Relaxed structures: C2H4Sb4

Hydrostatic pressure was applied to C2H4Sb4. The atoms and the lattice relaxed at each pressure.

C2H4Sb4 (Cc), relaxed in r2SCAN+D3(BJ) (our DFT code):
{"group": "Cc", "cell": {"a": 6.785, "b": 15.928, "c": 7.483, "beta": 99.18}, "sites": [["C", "4a", 0.0485, 0.291, 0.4932], ["C", "4a", 0.0946, 0.3855, 0.494], ["H", "4a", 0.1831, 0.2523, 0.5079], ["H", "4a", 0.2554, 0.0682, 0.7454], ["H", "4a", 0.4564, 0.2278, 0.8656], ["H", "4a", 0.4669, 0.2266, 0.1026], ["Sb", "4a", 0.2696, 0.4061, 0.2727], ["Sb", "4a", 0.2857, 0.4141, 0.7569], ["Sb", "4a", 0.3095, 0.0497, 0.975], ["Sb", "4a", 0.4686, 0.1147, 0.4613]]}

C2H4Sb4 (Cc), relaxed in rVV10 (our DFT code):
{"group": "Cc", "cell": {"a": 6.764, "b": 15.773, "c": 7.619, "beta": 98.62}, "sites": [["C", "4a", 0.0446, 0.2879, 0.4945], ["C", "4a", 0.0959, 0.3832, 0.4933], ["H", "4a", 0.1783, 0.2471, 0.5091], ["H", "4a", 0.2567, 0.0675, 0.7457], ["H", "4a", 0.4512, 0.2312, 0.8693], ["H", "4a", 0.4611, 0.2287, 0.1036], ["Sb", "4a", 0.2768, 0.4023, 0.2718], ["Sb", "4a", 0.2946, 0.4124, 0.7523], ["Sb", "4a", 0.3072, 0.0485, 0.9746], ["Sb", "4a", 0.4719, 0.1205, 0.4603]]}

C2H4Sb4 (Cc), relaxed in HSE06+D3(BJ) (our DFT code):
{"group": "Cc", "cell": {"a": 6.492, "b": 15.58, "c": 7.363, "beta": 98.71}, "sites": [["C", "4a", 0.0462, 0.2888, 0.4964], ["C", "4a", 0.0988, 0.3843, 0.4941], ["H", "4a", 0.1844, 0.2479, 0.5115], ["H", "4a", 0.2531, 0.0693, 0.7413], ["H", "4a", 0.4494, 0.2306, 0.8681], ["H", "4a", 0.4603, 0.2277, 0.1088], ["Sb", "4a", 0.2775, 0.4029, 0.2682], ["Sb", "4a", 0.2989, 0.4145, 0.7552], ["Sb", "4a", 0.3037, 0.0495, 0.9739], ["Sb", "4a", 0.4659, 0.117, 0.4571]]}

C2H4Sb4 (Cc), relaxed in LDA (CP2K):
{"group": "Cc", "cell": {"a": 6.51, "b": 15.887, "c": 7.348, "beta": 97.72}, "sites": [["C", "4a", 0.0527, 0.2903, 0.4963], ["C", "4a", 0.0954, 0.3841, 0.4936], ["H", "4a", 0.1952, 0.2518, 0.5081], ["H", "4a", 0.2567, 0.0713, 0.742], ["H", "4a", 0.4564, 0.2309, 0.869], ["H", "4a", 0.4698, 0.2282, 0.1121], ["Sb", "4a", 0.2711, 0.406, 0.263], ["Sb", "4a", 0.2905, 0.4148, 0.7549], ["Sb", "4a", 0.2978, 0.0531, 0.9756], ["Sb", "4a", 0.4527, 0.1118, 0.4598]]}

C2H4Sb4 (Cc), at 1.5 GPa, relaxed in r2SCAN+D3(BJ) (our DFT code):
{"group": "Cc", "cell": {"a": 5.842, "b": 14.988, "c": 7.637, "beta": 90.24}, "sites": [["C", "4a", 0.1023, 0.1035, 0.5074], ["C", "4a", 0.4899, 0.3045, 0.0058], ["H", "4a", 0.1141, 0.2501, 0.5032], ["H", "4a", 0.3399, 0.4952, 0.2533], ["H", "4a", 0.3789, 0.2968, 0.8909], ["H", "4a", 0.3834, 0.2948, 0.122], ["Sb", "4a", 0.0372, 0.154, 0.0071], ["Sb", "4a", 0.3122, 0.4908, 0.0184], ["Sb", "4a", 0.3402, 0.0954, 0.7349], ["Sb", "4a", 0.3403, 0.0946, 0.2826]]}

C2H4Sb4 (Cc), at 1.5 GPa, relaxed in rVV10 (our DFT code):
{"group": "Cc", "cell": {"a": 5.973, "b": 14.974, "c": 7.791, "beta": 90.09}, "sites": [["C", "4a", 0.1017, 0.1057, 0.5074], ["C", "4a", 0.4919, 0.3018, 0.0057], ["H", "4a", 0.1145, 0.2533, 0.5029], ["H", "4a", 0.3404, 0.4921, 0.2506], ["H", "4a", 0.3827, 0.2937, 0.8924], ["H", "4a", 0.3872, 0.2917, 0.1208], ["Sb", "4a", 0.0331, 0.157, 0.008], ["Sb", "4a", 0.3113, 0.4895, 0.0211], ["Sb", "4a", 0.3373, 0.0977, 0.7342], ["Sb", "4a", 0.338, 0.0965, 0.2824]]}

C2H4Sb4 (Cc), at 1.5 GPa, relaxed in HSE06+D3(BJ) (our DFT code):
{"group": "Cc", "cell": {"a": 5.643, "b": 14.685, "c": 7.555, "beta": 90.37}, "sites": [["C", "4a", 0.1071, 0.1042, 0.5073], ["C", "4a", 0.4856, 0.3036, 0.0051], ["H", "4a", 0.1099, 0.2535, 0.5016], ["H", "4a", 0.3475, 0.4955, 0.2544], ["H", "4a", 0.3692, 0.2974, 0.8892], ["H", "4a", 0.3759, 0.2948, 0.1229], ["Sb", "4a", 0.0348, 0.158, 0.0072], ["Sb", "4a", 0.3103, 0.4915, 0.0202], ["Sb", "4a", 0.3486, 0.0971, 0.7364], ["Sb", "4a", 0.3492, 0.096, 0.2812]]}

C2H4Sb4 (Cc), at 1.5 GPa, relaxed in LDA (CP2K):
{"group": "Cc", "cell": {"a": 5.72, "b": 14.738, "c": 7.562, "beta": 90.44}, "sites": [["C", "4a", 0.1048, 0.1047, 0.5075], ["C", "4a", 0.4892, 0.3035, 0.0054], ["H", "4a", 0.1152, 0.2534, 0.503], ["H", "4a", 0.3351, 0.4953, 0.255], ["H", "4a", 0.3746, 0.2957, 0.8878], ["H", "4a", 0.3793, 0.2935, 0.1235], ["Sb", "4a", 0.035, 0.1577, 0.0066], ["Sb", "4a", 0.3113, 0.4916, 0.0178], ["Sb", "4a", 0.3468, 0.0968, 0.7365], ["Sb", "4a", 0.3469, 0.0957, 0.2824]]}

C2H4Sb4 (Cc), at 3 GPa, relaxed in r2SCAN+D3(BJ) (our DFT code):
{"group": "Cc", "cell": {"a": 5.699, "b": 14.726, "c": 7.559, "beta": 90.4}, "sites": [["C", "4a", 0.1071, 0.1042, 0.5075], ["C", "4a", 0.4861, 0.3037, 0.0057], ["H", "4a", 0.1088, 0.2534, 0.5022], ["H", "4a", 0.3441, 0.4974, 0.2559], ["H", "4a", 0.3705, 0.2974, 0.8901], ["H", "4a", 0.3776, 0.2951, 0.1236], ["Sb", "4a", 0.0351, 0.1586, 0.0067], ["Sb", "4a", 0.3115, 0.492, 0.0151], ["Sb", "4a", 0.3485, 0.0964, 0.2813], ["Sb", "4a", 0.3489, 0.0972, 0.7372]]}

C2H4Sb4 (Cc), at 3 GPa, relaxed in rVV10 (our DFT code):
{"group": "Cc", "cell": {"a": 5.819, "b": 14.749, "c": 7.699, "beta": 90.39}, "sites": [["C", "4a", 0.1066, 0.1058, 0.5076], ["C", "4a", 0.4873, 0.302, 0.005], ["H", "4a", 0.1078, 0.2555, 0.4987], ["H", "4a", 0.3461, 0.495, 0.2541], ["H", "4a", 0.371, 0.2963, 0.8917], ["H", "4a", 0.3829, 0.2923, 0.1227], ["Sb", "4a", 0.0318, 0.1617, 0.0074], ["Sb", "4a", 0.3111, 0.4915, 0.0195], ["Sb", "4a", 0.3467, 0.0979, 0.2816], ["Sb", "4a", 0.3469, 0.0994, 0.737]]}

C2H4Sb4 (Cc), at 3 GPa, relaxed in HSE06+D3(BJ) (our DFT code):
{"group": "Cc", "cell": {"a": 5.529, "b": 14.441, "c": 7.476, "beta": 90.24}, "sites": [["C", "4a", 0.1118, 0.1048, 0.5075], ["C", "4a", 0.4824, 0.3032, 0.0059], ["H", "4a", 0.1045, 0.2563, 0.5024], ["H", "4a", 0.3509, 0.4979, 0.2561], ["H", "4a", 0.3633, 0.298, 0.8891], ["H", "4a", 0.3702, 0.2957, 0.1254], ["Sb", "4a", 0.0326, 0.1625, 0.0071], ["Sb", "4a", 0.3106, 0.4929, 0.0152], ["Sb", "4a", 0.356, 0.0984, 0.738], ["Sb", "4a", 0.356, 0.0977, 0.2788]]}

C2H4Sb4 (Cc), at 3 GPa, relaxed in LDA (CP2K):
{"group": "Cc", "cell": {"a": 5.609, "b": 14.486, "c": 7.485, "beta": 90.48}, "sites": [["C", "4a", 0.1097, 0.1053, 0.5075], ["C", "4a", 0.4855, 0.303, 0.0057], ["H", "4a", 0.1089, 0.2565, 0.5035], ["H", "4a", 0.3399, 0.4972, 0.2572], ["H", "4a", 0.3683, 0.2964, 0.8869], ["H", "4a", 0.373, 0.2945, 0.1254], ["Sb", "4a", 0.0329, 0.1624, 0.0063], ["Sb", "4a", 0.3119, 0.4929, 0.0138], ["Sb", "4a", 0.3539, 0.0977, 0.2805], ["Sb", "4a", 0.3544, 0.0983, 0.7385]]}

C2H4Sb4 (Cc), at 4.5 GPa, relaxed in r2SCAN+D3(BJ) (our DFT code) (doubtful: two programs disagree under rVV10):
{"group": "Cc", "cell": {"a": 5.596, "b": 14.529, "c": 7.489, "beta": 90.38}, "sites": [["C", "4a", 0.1115, 0.1048, 0.5074], ["C", "4a", 0.4834, 0.3032, 0.0066], ["H", "4a", 0.1044, 0.2558, 0.5073], ["H", "4a", 0.3475, 0.4986, 0.2573], ["H", "4a", 0.3688, 0.2969, 0.1239], ["H", "4a", 0.3692, 0.2969, 0.8882], ["Sb", "4a", 0.0322, 0.1619, 0.0062], ["Sb", "4a", 0.3114, 0.4925, 0.0104], ["Sb", "4a", 0.3548, 0.098, 0.2793], ["Sb", "4a", 0.3553, 0.0982, 0.7388]]}

C2H4Sb4 (Cc), at 4.5 GPa, relaxed in rVV10 (our DFT code) (doubtful: two programs disagree under rVV10):
{"group": "Cc", "cell": {"a": 5.711, "b": 14.578, "c": 7.621, "beta": 90.48}, "sites": [["C", "4a", 0.1106, 0.106, 0.5073], ["C", "4a", 0.4844, 0.3021, 0.0056], ["H", "4a", 0.1037, 0.2573, 0.5038], ["H", "4a", 0.3502, 0.4966, 0.2557], ["H", "4a", 0.3697, 0.2962, 0.8889], ["H", "4a", 0.3737, 0.2946, 0.1227], ["Sb", "4a", 0.029, 0.1651, 0.0065], ["Sb", "4a", 0.3109, 0.4924, 0.0164], ["Sb", "4a", 0.3527, 0.0995, 0.2797], ["Sb", "4a", 0.3533, 0.1002, 0.7388]]}

C2H4Sb4 (Cc), at 4.5 GPa, relaxed in HSE06+D3(BJ) (our DFT code):
{"group": "Cc", "cell": {"a": 5.454, "b": 14.246, "c": 7.41, "beta": 90.16}, "sites": [["C", "4a", 0.1155, 0.3947, 0.4921], ["C", "4a", 0.4799, 0.1973, 0.9918], ["H", "4a", 0.0995, 0.2413, 0.4919], ["H", "4a", 0.3564, 0.0009, 0.2424], ["H", "4a", 0.3622, 0.2024, 0.8724], ["H", "4a", 0.3626, 0.2025, 0.111], ["Sb", "4a", 0.0298, 0.3342, 0.9921], ["Sb", "4a", 0.3108, 0.0067, 0.9954], ["Sb", "4a", 0.3606, 0.4006, 0.2615], ["Sb", "4a", 0.3609, 0.4004, 0.7238]]}

C2H4Sb4 (Cc), at 4.5 GPa, relaxed in LDA (CP2K):
{"group": "Cc", "cell": {"a": 5.526, "b": 14.291, "c": 7.425, "beta": 90.39}, "sites": [["C", "4a", 0.1136, 0.1059, 0.5075], ["C", "4a", 0.4831, 0.3024, 0.0068], ["H", "4a", 0.1042, 0.2591, 0.5077], ["H", "4a", 0.3434, 0.4987, 0.258], ["H", "4a", 0.366, 0.2961, 0.1265], ["H", "4a", 0.3664, 0.296, 0.8858], ["Sb", "4a", 0.0305, 0.1656, 0.0064], ["Sb", "4a", 0.3119, 0.4934, 0.0087], ["Sb", "4a", 0.3592, 0.0993, 0.2785], ["Sb", "4a", 0.3599, 0.0996, 0.7396]]}
